Computed properties of TaW4Nb (P-3m1)

This crystal was built from TaW4Mo (P-3m1) by replacing Mo by Nb.

Method
r2SCAN: meta-GGA DFT, gave the structure
HSE06: hybrid DFT, relaxed for itself

Computing times, on virtual CPUs of a shared AMD EPYC server
Method | k-points | One run
r2SCAN | 10×10×7 | 36 s on 1 CPU
HSE06 | 8×8×6 | 49 s on 4 CPUs
One run is the wall time to compute the 6-atom cell from scratch, at fixed geometry with those k-points, plus any analysis of its bands, orbitals and charges, which differs between methods.

The plasma energy is the unscreened one, from the bands' slopes on the Fermi surface, which was sampled on a fine grid of its own, and not on the k-mesh. It is not the plasmon's energy, which is shifted by transitions between bands. Among metals that have been measured, Drude fits to optical data mostly come within 10% of such values for simple and noble metals. They are up to about 40% lower for transition metals and their compounds, and lower still for strongly correlated ones. The mean over directions is a root mean square. Spin-orbit coupling can matter with Ta and W: in tests on metals with 5d elements, it lowered the plasma energy by 5% typically and 17% at most. The resistivity is only the part that phonons cause in a perfect, ordered crystal, by the Boltzmann equation with harmonic phonons and no thermal expansion. In tests, half of 74 compounds measured 1.1 to 2 times r2SCAN's value, or 1.2 to 2.1 times PBEsol's, in part from their defects. A quarter measured more, carbides often several times as much, and a few about a third less than was computed. Spin-orbit coupling is left out, and can matter with Ta or W: in tests with Ta, W, Re, Ir and Pt, leaving it out put the resistivity 4 to 36% low. The mean over directions is the inverse of the mean conductivity, and is near a polycrystal's value. HSE06 tends to make a metal's bands too wide and its moments too large, so a GGA is often nearer to measurement.

Structure
data_TaW4Nb
_symmetry_space_group_name_H-M 'P-3m1'
_symmetry_Int_Tables_number 164
_cell_length_a 4.527
_cell_length_b 4.527
_cell_length_c 5.564
_cell_angle_alpha 90
_cell_angle_beta 90
_cell_angle_gamma 120
loop_
_atom_site_label
_atom_site_fract_x
_atom_site_fract_y
_atom_site_fract_z
Nb1 0 0 0.5
Ta1 0 0 0
W1 0.3333 0.6667 0.1693
W2 0.6667 0.3333 0.3299

Properties
Method | Formation energy (eV/atom) | Volume per atom (Å³) | Resistivity from phonons at 300 K (mean over directions), in μΩ cm | Drude plasma energy (mean over directions), in eV
r2SCAN | −0.071 | 16.46 | 4.17 | 7.17
HSE06 | −0.072 | 16.37 | n/a | n/a

It has no band gap in r2SCAN. It has none in HSE06 either.

Stability
At 0 K, r2SCAN finds no imaginary vibration in a supercell of 108 atoms.